Relaxed structures: La5Rh2Au

In La5Rh2Au, one Rh atom in 8 was replaced by Ru, Pd or Ag. All runs used one cell of 32 atoms, in which the atoms and the lattice relaxed.

La5Rh2Au (Fmmm), relaxed in PBEsol:
{"group": "Fmmm", "cell": {"a": 11.023, "b": 11.074, "c": 13.833}, "sites": [["Au", "8f", 0.25, 0.25, 0.25], ["La", "8e", 0.25, 0.25, 0], ["La", "16m", 0, 0.1667, 0.3619], ["La", "16n", 0.1672, 0, 0.1376], ["Rh", "8g", 0.1336, 0, 0.5], ["Rh", "8h", 0, 0.1337, 0]]}

La5Rh2Au (Fmmm), relaxed in HSE06:
{"group": "Fmmm", "cell": {"a": 11.198, "b": 11.4, "c": 14.115}, "sites": [["Au", "8f", 0.25, 0.25, 0.25], ["La", "8e", 0.25, 0.25, 0], ["La", "16m", 0, 0.167, 0.3644], ["La", "16n", 0.1676, 0, 0.1339], ["Rh", "8g", 0.135, 0, 0.5], ["Rh", "8h", 0, 0.1355, 0]]}

Ru substituting for Rh in La5Rh2Au (Fmmm), 1 in 8, relaxed in PBEsol:
{"group": "Amm2", "cell": {"a": 11.041, "b": 13.835, "c": 11.041}, "sites": [["Au", "8f", 0.2506, 0.2495, 0.9997], ["La", "4c", 0.2466, 0, 0.499], ["La", "4c", 0.2503, 0, 0.0008], ["La", "4d", 0, 0.1374, 0.9157], ["La", "4d", 0, 0.1379, 0.5796], ["La", "4e", 0.5, 0.137, 0.4175], ["La", "4e", 0.5, 0.1382, 0.0828], ["La", "8f", 0.1652, 0.1369, 0.252], ["La", "8f", 0.3327, 0.1376, 0.7487], ["Rh", "2a", 0, 0, 0.1156], ["Rh", "2b", 0.5, 0, 0.6165], ["Rh", "2b", 0.5, 0, 0.8836], ["Rh", "4c", 0.1341, 0, 0.7526], ["Rh", "4c", 0.3671, 0, 0.2495], ["Ru", "2a", 0, 0, 0.3876]]}

Ru substituting for Rh in La5Rh2Au (Fmmm), 1 in 8, relaxed in r2SCAN:
{"group": "Amm2", "cell": {"a": 11.213, "b": 14.134, "c": 11.218}, "sites": [["Au", "8f", 0.2508, 0.2495, 0.9996], ["La", "4c", 0.2463, 0, 0.4988], ["La", "4c", 0.2507, 0, 0.0014], ["La", "4d", 0, 0.1348, 0.9153], ["La", "4d", 0, 0.1364, 0.578], ["La", "4e", 0.5, 0.1351, 0.4179], ["La", "4e", 0.5, 0.1366, 0.0828], ["La", "8f", 0.1653, 0.1352, 0.2519], ["La", "8f", 0.3325, 0.1355, 0.7487], ["Rh", "2a", 0, 0, 0.115], ["Rh", "2b", 0.5, 0, 0.6152], ["Rh", "2b", 0.5, 0, 0.8849], ["Rh", "4c", 0.1357, 0, 0.7536], ["Rh", "4c", 0.3659, 0, 0.2494], ["Ru", "2a", 0, 0, 0.3898]]}

Ru substituting for Rh in La5Rh2Au (Fmmm), 1 in 8, relaxed in HSE06:
{"group": "Amm2", "cell": {"a": 11.258, "b": 14.143, "c": 11.298}, "sites": [["Au", "8f", 0.2511, 0.2496, 0.9993], ["La", "4c", 0.2458, 0, 0.4982], ["La", "4c", 0.25, 0, 0.0021], ["La", "4d", 0, 0.1334, 0.9147], ["La", "4d", 0, 0.1358, 0.5765], ["La", "4e", 0.5, 0.1341, 0.4184], ["La", "4e", 0.5, 0.1352, 0.0824], ["La", "8f", 0.1656, 0.1341, 0.252], ["La", "8f", 0.3318, 0.1338, 0.7489], ["Rh", "2a", 0, 0, 0.1153], ["Rh", "2b", 0.5, 0, 0.6143], ["Rh", "2b", 0.5, 0, 0.885], ["Rh", "4c", 0.1362, 0, 0.7554], ["Rh", "4c", 0.3656, 0, 0.249], ["Ru", "2a", 0, 0, 0.3912]]}

Pd substituting for Rh in La5Rh2Au (Fmmm), 1 in 8, relaxed in PBEsol:
{"group": "Amm2", "cell": {"a": 10.988, "b": 13.699, "c": 11.242}, "sites": [["Au", "8f", 0.2498, 0.2491, 0.4997], ["La", "4c", 0.2491, 0, 0.9979], ["La", "4c", 0.2539, 0, 0.5004], ["La", "4d", 0, 0.1391, 0.5954], ["La", "4d", 0, 0.1414, 0.919], ["La", "4e", 0.5, 0.1388, 0.0839], ["La", "4e", 0.5, 0.1399, 0.4134], ["La", "8f", 0.17, 0.1389, 0.2462], ["La", "8f", 0.334, 0.1378, 0.7515], ["Pd", "2a", 0, 0, 0.3799], ["Rh", "2a", 0, 0, 0.1171], ["Rh", "2b", 0.5, 0, 0.6147], ["Rh", "2b", 0.5, 0, 0.8835], ["Rh", "4c", 0.1338, 0, 0.749], ["Rh", "4c", 0.366, 0, 0.2487]]}

Pd substituting for Rh in La5Rh2Au (Fmmm), 1 in 8, relaxed in r2SCAN:
{"group": "Amm2", "cell": {"a": 11.138, "b": 13.967, "c": 11.471}, "sites": [["Au", "8f", 0.2499, 0.249, 0.4999], ["La", "4c", 0.2479, 0, 0.9969], ["La", "4c", 0.2551, 0, 0.5005], ["La", "4d", 0, 0.1364, 0.5985], ["La", "4d", 0, 0.1417, 0.9202], ["La", "4e", 0.5, 0.1368, 0.0844], ["La", "4e", 0.5, 0.1389, 0.4123], ["La", "8f", 0.1696, 0.1368, 0.246], ["La", "8f", 0.3349, 0.1358, 0.7514], ["Pd", "2a", 0, 0, 0.3813], ["Rh", "2a", 0, 0, 0.1141], ["Rh", "2b", 0.5, 0, 0.6119], ["Rh", "2b", 0.5, 0, 0.8854], ["Rh", "4c", 0.1358, 0, 0.7483], ["Rh", "4c", 0.3638, 0, 0.2481]]}

Pd substituting for Rh in La5Rh2Au (Fmmm), 1 in 8, relaxed in HSE06:
{"group": "Amm2", "cell": {"a": 11.204, "b": 14.05, "c": 11.491}, "sites": [["Au", "8f", 0.25, 0.2491, 0.5], ["La", "4c", 0.2489, 0, 0.9967], ["La", "4c", 0.2545, 0, 0.5], ["La", "4d", 0, 0.1344, 0.5976], ["La", "4d", 0, 0.1398, 0.9231], ["La", "4e", 0.5, 0.1355, 0.0833], ["La", "4e", 0.5, 0.1372, 0.4151], ["La", "8f", 0.171, 0.1353, 0.2458], ["La", "8f", 0.3338, 0.1341, 0.7509], ["Pd", "2a", 0, 0, 0.3784], ["Rh", "2a", 0, 0, 0.1141], ["Rh", "2b", 0.5, 0, 0.6143], ["Rh", "2b", 0.5, 0, 0.8856], ["Rh", "4c", 0.135, 0, 0.746], ["Rh", "4c", 0.3647, 0, 0.2488]]}

Ag substituting for Rh in La5Rh2Au (Fmmm), 1 in 8, relaxed in PBEsol:
{"group": "Amm2", "cell": {"a": 11.0, "b": 13.552, "c": 11.396}, "sites": [["Ag", "2a", 0, 0, 0.3822], ["Au", "8f", 0.2505, 0.2477, 0.4984], ["La", "4c", 0.248, 0, 0.9939], ["La", "4c", 0.2599, 0, 0.5024], ["La", "4d", 0, 0.1398, 0.6084], ["La", "4d", 0, 0.1458, 0.9226], ["La", "4e", 0.5, 0.1396, 0.0826], ["La", "4e", 0.5, 0.1414, 0.4092], ["La", "8f", 0.1741, 0.1398, 0.2408], ["La", "8f", 0.3351, 0.1388, 0.7527], ["Rh", "2a", 0, 0, 0.1218], ["Rh", "2b", 0.5, 0, 0.6132], ["Rh", "2b", 0.5, 0, 0.881], ["Rh", "4c", 0.1341, 0, 0.7525], ["Rh", "4c", 0.3669, 0, 0.2454]]}

Ag substituting for Rh in La5Rh2Au (Fmmm), 1 in 8, relaxed in r2SCAN:
{"group": "Amm2", "cell": {"a": 11.126, "b": 13.824, "c": 11.648}, "sites": [["Ag", "2a", 0, 0, 0.3843], ["Au", "8f", 0.2514, 0.2477, 0.499], ["La", "4c", 0.2457, 0, 0.9925], ["La", "4c", 0.2615, 0, 0.5035], ["La", "4d", 0, 0.1369, 0.6122], ["La", "4d", 0, 0.1476, 0.9234], ["La", "4e", 0.5, 0.1376, 0.0822], ["La", "4e", 0.5, 0.1404, 0.407], ["La", "8f", 0.1739, 0.1376, 0.2405], ["La", "8f", 0.3362, 0.1371, 0.7528], ["Rh", "2a", 0, 0, 0.1187], ["Rh", "2b", 0.5, 0, 0.6096], ["Rh", "2b", 0.5, 0, 0.8826], ["Rh", "4c", 0.1362, 0, 0.7524], ["Rh", "4c", 0.3645, 0, 0.2447]]}

Ag substituting for Rh in La5Rh2Au (Fmmm), 1 in 8, relaxed in HSE06:
{"group": "Amm2", "cell": {"a": 11.142, "b": 13.946, "c": 11.693}, "sites": [["Ag", "2a", 0, 0, 0.383], ["Au", "8f", 0.2517, 0.2475, 0.499], ["La", "4c", 0.2482, 0, 0.992], ["La", "4c", 0.2619, 0, 0.5036], ["La", "4d", 0, 0.1344, 0.6125], ["La", "4d", 0, 0.1452, 0.9266], ["La", "4e", 0.5, 0.1371, 0.0809], ["La", "4e", 0.5, 0.1388, 0.4082], ["La", "8f", 0.1757, 0.1357, 0.2397], ["La", "8f", 0.3349, 0.1356, 0.7524], ["Rh", "2a", 0, 0, 0.1196], ["Rh", "2b", 0.5, 0, 0.6115], ["Rh", "2b", 0.5, 0, 0.882], ["Rh", "4c", 0.136, 0, 0.7517], ["Rh", "4c", 0.3657, 0, 0.2444]]}
